Relaxed structures: SnSi3O8

One point defect at a time was put into SnSi3O8: O vacancy (next to 2 Si and 1 Sn); Si vacancy (site 2 of 2). The perfect cell has 48 atoms. Its lattice was held, and the atoms relaxed.

SnSi3O8 (C2/m), relaxed in r2SCAN+D3(BJ):
{"group": "C2/m", "cell": {"a": 8.532, "b": 5.646, "c": 4.334, "beta": 91.68}, "sites": [["O", "4i", 0.1534, 0, 0.6515], ["O", "4i", 0.1576, 0.5, 0.7095], ["O", "8j", 0.1029, 0.278, 0.2042], ["Si", "2b", 0, 0.5, 0], ["Si", "4f", 0.25, 0.25, 0.5], ["Sn", "2a", 0, 0, 0]]}

A neutral O vacancy (next to 2 Si and 1 Sn) in SnSi3O8 (C2/m), 48-atom cell, relaxed in r2SCAN:
47
Lattice="0.0639 5.655 4.3455 0.0639 -5.655 4.3455 8.5587 0 0.1278" pbc="T T T"
O 5.634 0.058 1.405
O 1.361 -0.011 1.521
Si 2.222 -1.44 2.134
Si 2.18 1.416 2.208
Si 6.554 1.457 2.167
Si 6.408 -1.371 2.288
O 2.98 -2.828 2.897
O 2.994 2.813 2.876
O 7.229 0.075 2.992
O 3.001 0.028 3.128
O 7.253 -2.797 3.215
O 7.242 2.817 3.174
O 5.203 -4.42 3.549
O 0.931 -4.074 3.461
O 0.936 -1.544 3.459
O 0.92 1.572 3.473
O 0.911 4.057 3.477
O 5.234 4.397 3.525
O 5.184 -1.199 3.574
Sn 4.617 2.572 4.19
Si 0.093 -2.796 4.324
Sn 4.333 -2.841 4.384
Sn 0.072 0.012 4.359
Si 0.078 2.829 4.392
Si 4.29 5.585 4.404
Si 4.244 0.003 4.494
O 3.532 4.291 5.249
O 3.464 -4.414 5.272
O 7.796 -4.077 5.311
O 7.745 -1.557 5.348
O 3.457 -1.283 5.306
O 3.416 1.259 5.338
O 7.744 1.591 5.36
O 7.731 4.12 5.355
O 1.416 -2.825 5.624
O 1.399 2.834 5.641
O 5.692 0.042 5.686
O 5.683 -2.832 5.927
O 1.377 -0.018 5.911
O 5.665 2.856 5.992
Si 2.229 -1.44 6.575
Si 6.508 -1.369 6.601
Si 2.224 1.415 6.555
Si 6.506 1.456 6.644
O 7.351 0.025 7.28
O 3.016 -0.036 7.495
Sn 0.16 -0.007 8.665

A neutral O vacancy (next to 2 Si and 1 Sn) in SnSi3O8 (C2/m), 48-atom cell, relaxed in PBEsol:
47
Lattice="0.0617 5.6721 4.3571 0.0617 -5.6721 4.3571 8.5745 0 0.1237" pbc="T T T"
O 5.642 0.059 1.409
O 1.359 -0.01 1.529
Si 2.228 -1.443 2.136
Si 2.183 1.423 2.212
Si 6.563 1.46 2.17
Si 6.419 -1.377 2.293
O 2.986 -2.838 2.899
O 3 2.822 2.882
O 7.24 0.074 2.997
O 3.005 0.029 3.133
O 7.262 -2.803 3.219
O 7.251 2.826 3.18
O 0.93 -4.084 3.471
O 0.938 -1.549 3.467
O 0.919 1.58 3.483
O 0.91 4.068 3.486
O 5.243 4.414 3.531
O 5.211 -4.437 3.559
O 5.192 -1.201 3.584
Sn 4.637 2.576 4.19
Si 0.092 -2.804 4.336
Sn 4.339 -2.852 4.391
Sn 0.072 0.012 4.37
Si 0.074 2.838 4.405
Si 4.296 5.601 4.416
Si 4.248 0.001 4.506
O 3.467 -4.429 5.284
O 7.807 -4.088 5.319
O 3.459 -1.289 5.319
O 3.421 1.263 5.346
O 3.537 4.302 5.259
O 7.756 -1.563 5.357
O 7.753 1.597 5.368
O 7.74 4.132 5.363
O 1.417 -2.834 5.64
O 5.701 0.045 5.696
O 1.399 2.842 5.658
O 5.686 -2.84 5.944
O 1.374 -0.019 5.93
O 5.666 2.865 6.011
Si 2.231 -1.445 6.593
Si 6.517 -1.373 6.615
Si 2.225 1.419 6.57
Si 6.513 1.461 6.658
O 7.364 0.026 7.29
O 3.015 -0.035 7.513
Sn 0.157 -0.006 8.688

A neutral O vacancy (next to 2 Si and 1 Sn) in SnSi3O8 (C2/m), 48-atom cell, relaxed in r2SCAN+D3(BJ):
47
Lattice="0.0629 5.6464 4.3337 0.0629 -5.6464 4.3337 8.5314 0 0.1259" pbc="T T T"
O 5.611 0.057 1.399
O 1.354 -0.011 1.518
Si 2.214 -1.439 2.127
Si 2.173 1.414 2.202
Si 6.526 1.454 2.166
Si 6.386 -1.371 2.28
O 2.972 -2.825 2.887
O 2.987 2.809 2.87
O 7.205 0.074 2.983
O 2.993 0.028 3.12
O 7.229 -2.792 3.205
O 7.221 2.815 3.167
O 0.934 -1.543 3.448
O 5.188 -4.414 3.539
O 0.927 -4.067 3.452
O 0.918 1.571 3.462
O 0.908 4.053 3.467
O 5.219 4.39 3.514
O 5.169 -1.198 3.562
Sn 4.607 2.567 4.174
Si 0.091 -2.793 4.314
Sn 0.072 0.012 4.346
Sn 4.318 -2.838 4.371
Si 0.074 2.825 4.377
Si 4.278 5.576 4.395
Si 4.232 0.002 4.479
O 3.518 4.283 5.233
O 3.451 -4.408 5.259
O 7.766 -4.07 5.298
O 7.719 -1.555 5.332
O 3.444 -1.28 5.292
O 3.407 1.259 5.319
O 7.716 1.588 5.343
O 7.702 4.113 5.34
O 1.41 -2.82 5.608
O 1.391 2.829 5.624
O 5.672 0.042 5.667
O 5.661 -2.826 5.911
O 1.371 -0.017 5.894
O 5.642 2.851 5.974
Si 2.216 1.414 6.536
Si 2.223 -1.436 6.559
Si 6.487 -1.366 6.582
Si 6.483 1.453 6.624
O 7.329 0.025 7.258
O 3.007 -0.034 7.474
Sn 0.157 -0.005 8.643

A neutral Si vacancy (site 2 of 2) in SnSi3O8 (C2/m), 48-atom cell, spin-polarized, relaxed in r2SCAN:
{"group": "C2/m", "cell": {"a": 8.692, "b": 11.31, "c": 8.56, "beta": 91.7}, "sites": [["O", "4i", 0.142, 0.5, 0.3414], ["O", "4i", 0.1614, 0, 0.3435], ["O", "4i", 0.1682, 0.5, 0.8474], ["O", "4i", 0.1867, 0, 0.8596], ["O", "8j", 0.098, 0.3592, 0.1043], ["O", "8j", 0.1012, 0.3856, 0.6014], ["O", "8j", 0.1013, 0.1122, 0.6309], ["O", "8j", 0.1015, 0.1377, 0.1049], ["O", "8j", 0.1485, 0.2516, 0.8495], ["O", "8j", 0.1733, 0.2483, 0.3451], ["Si", "2d", 0, 0.5, 0.5], ["Si", "4g", 0, 0.2489, 0], ["Si", "8j", 0.2444, 0.3767, 0.247], ["Si", "8j", 0.2444, 0.3727, 0.7523], ["Sn", "2a", 0, 0, 0], ["Sn", "2b", 0, 0.5, 0], ["Sn", "4h", 0, 0.2347, 0.5]]}

A neutral Si vacancy (site 2 of 2) in SnSi3O8 (C2/m), 48-atom cell, spin-polarized, relaxed in PBEsol:
{"group": "C2/m", "cell": {"a": 8.715, "b": 11.344, "c": 8.575, "beta": 91.64}, "sites": [["O", "4i", 0.1411, 0.5, 0.3405], ["O", "4i", 0.1577, 0, 0.3341], ["O", "4i", 0.1676, 0.5, 0.8491], ["O", "4i", 0.1841, 0, 0.8558], ["O", "8j", 0.0992, 0.3591, 0.1038], ["O", "8j", 0.0999, 0.3857, 0.6013], ["O", "8j", 0.1027, 0.1385, 0.1024], ["O", "8j", 0.109, 0.1115, 0.6217], ["O", "8j", 0.1478, 0.2514, 0.8475], ["O", "8j", 0.172, 0.2465, 0.3442], ["Si", "2d", 0, 0.5, 0.5], ["Si", "4g", 0, 0.2488, 0], ["Si", "8j", 0.2459, 0.374, 0.2468], ["Si", "8j", 0.2474, 0.3768, 0.7488], ["Sn", "2a", 0, 0, 0], ["Sn", "2b", 0, 0.5, 0], ["Sn", "4h", 0, 0.2351, 0.5]]}

A neutral Si vacancy (site 2 of 2) in SnSi3O8 (C2/m), 48-atom cell, spin-polarized, relaxed in r2SCAN+D3(BJ):
{"group": "C2/m", "cell": {"a": 8.668, "b": 11.293, "c": 8.532, "beta": 91.68}, "sites": [["O", "4i", 0.1421, 0.5, 0.3416], ["O", "4i", 0.1614, 0, 0.3446], ["O", "4i", 0.1686, 0.5, 0.8474], ["O", "4i", 0.187, 0, 0.8603], ["O", "8j", 0.0979, 0.3592, 0.1046], ["O", "8j", 0.1004, 0.1115, 0.6312], ["O", "8j", 0.1011, 0.3856, 0.6016], ["O", "8j", 0.1014, 0.1377, 0.1053], ["O", "8j", 0.1485, 0.2514, 0.8496], ["O", "8j", 0.1737, 0.2485, 0.3457], ["Si", "2d", 0, 0.5, 0.5], ["Si", "4g", 0, 0.2489, 0], ["Si", "8j", 0.2445, 0.3768, 0.2471], ["Si", "8j", 0.2445, 0.3726, 0.7522], ["Sn", "2a", 0, 0, 0], ["Sn", "2b", 0, 0.5, 0], ["Sn", "4h", 0, 0.2346, 0.5]]}
